Relaxed structures: CdSiAs2

In CdSiAs2, one Cd atom in 8 was replaced by Al, Cu or In. All runs used one cell of 32 atoms, in which the atoms and the lattice relaxed.

Al substituting for Cd in CdSiAs2 (I-42d), 1 in 8, relaxed in r2SCAN (VASP):
{"group": "I-4", "cell": {"a": 8.365, "c": 21.77}, "sites": [["Al", "2a", 0, 0, 0], ["As", "8g", 0.0187, 0.2279, 0.8103], ["As", "8g", 0.0203, 0.7291, 0.5633], ["As", "8g", 0.0204, 0.7432, 0.0583], ["As", "8g", 0.0213, 0.2341, 0.3154], ["Cd", "2b", 0, 0, 0.5], ["Cd", "2c", 0, 0.5, 0.25], ["Cd", "2d", 0, 0.5, 0.75], ["Cd", "8g", 0.2465, 0.7532, 0.8758], ["Si", "4e", 0, 0, 0.2537], ["Si", "4f", 0, 0.5, 0.5009], ["Si", "8g", 0.243, 0.2477, 0.8756]]}

Al substituting for Cd in CdSiAs2 (I-42d), 1 in 8, relaxed in PBE (VASP):
{"group": "I-4", "cell": {"a": 8.442, "c": 22.148}, "sites": [["Al", "2a", 0, 0, 0], ["As", "8g", 0.0182, 0.2287, 0.8105], ["As", "8g", 0.0196, 0.73, 0.5634], ["As", "8g", 0.02, 0.7427, 0.0586], ["As", "8g", 0.0206, 0.2346, 0.3152], ["Cd", "2b", 0, 0, 0.5], ["Cd", "2c", 0, 0.5, 0.25], ["Cd", "2d", 0, 0.5, 0.75], ["Cd", "8g", 0.2466, 0.7532, 0.8758], ["Si", "4e", 0, 0, 0.2534], ["Si", "4f", 0, 0.5, 0.5013], ["Si", "8g", 0.2434, 0.2481, 0.8755]]}

Cu substituting for Cd in CdSiAs2 (I-42d), 1 in 8, relaxed in r2SCAN (VASP):
{"group": "I-4", "cell": {"a": 8.329, "c": 21.713}, "sites": [["As", "8g", 0.018, 0.7294, 0.5635], ["As", "8g", 0.0199, 0.7449, 0.0553], ["As", "8g", 0.0204, 0.2333, 0.315], ["As", "8g", 0.0213, 0.2285, 0.8116], ["Cd", "2b", 0, 0, 0.5], ["Cd", "2c", 0, 0.5, 0.25], ["Cd", "2d", 0, 0.5, 0.75], ["Cd", "8g", 0.2421, 0.2466, 0.1235], ["Cu", "2a", 0, 0, 0], ["Si", "4e", 0, 0, 0.2524], ["Si", "4f", 0, 0.5, 0.5005], ["Si", "8g", 0.2456, 0.7528, 0.1225]]}

Cu substituting for Cd in CdSiAs2 (I-42d), 1 in 8, relaxed in PBE (VASP):
{"group": "I-4", "cell": {"a": 8.406, "c": 22.035}, "sites": [["As", "8g", 0.0176, 0.7299, 0.5635], ["As", "8g", 0.0197, 0.7459, 0.0553], ["As", "8g", 0.0197, 0.2336, 0.3149], ["As", "8g", 0.0204, 0.2292, 0.8118], ["Cd", "2b", 0, 0, 0.5], ["Cd", "2c", 0, 0.5, 0.25], ["Cd", "2d", 0, 0.5, 0.75], ["Cd", "8g", 0.2418, 0.2469, 0.1233], ["Cu", "2a", 0, 0, 0], ["Si", "4e", 0, 0, 0.2522], ["Si", "4f", 0, 0.5, 0.5004], ["Si", "8g", 0.2455, 0.7527, 0.1226]]}

In substituting for Cd in CdSiAs2 (I-42d), 1 in 8, relaxed in PBE (VASP):
{"group": "I-4", "cell": {"a": 8.494, "c": 22.256}, "sites": [["As", "8g", 0.0187, 0.7284, 0.0635], ["As", "8g", 0.0194, 0.2301, 0.8118], ["As", "8g", 0.0202, 0.2313, 0.3127], ["As", "8g", 0.0205, 0.7308, 0.5626], ["Cd", "2b", 0, 0, 0.5], ["Cd", "2c", 0, 0.5, 0.25], ["Cd", "2d", 0, 0.5, 0.75], ["Cd", "8g", 0.2473, 0.251, 0.6258], ["In", "2a", 0, 0, 0], ["Si", "4e", 0, 0, 0.2507], ["Si", "4f", 0, 0.5, 0.501], ["Si", "8g", 0.2482, 0.251, 0.8744]]}
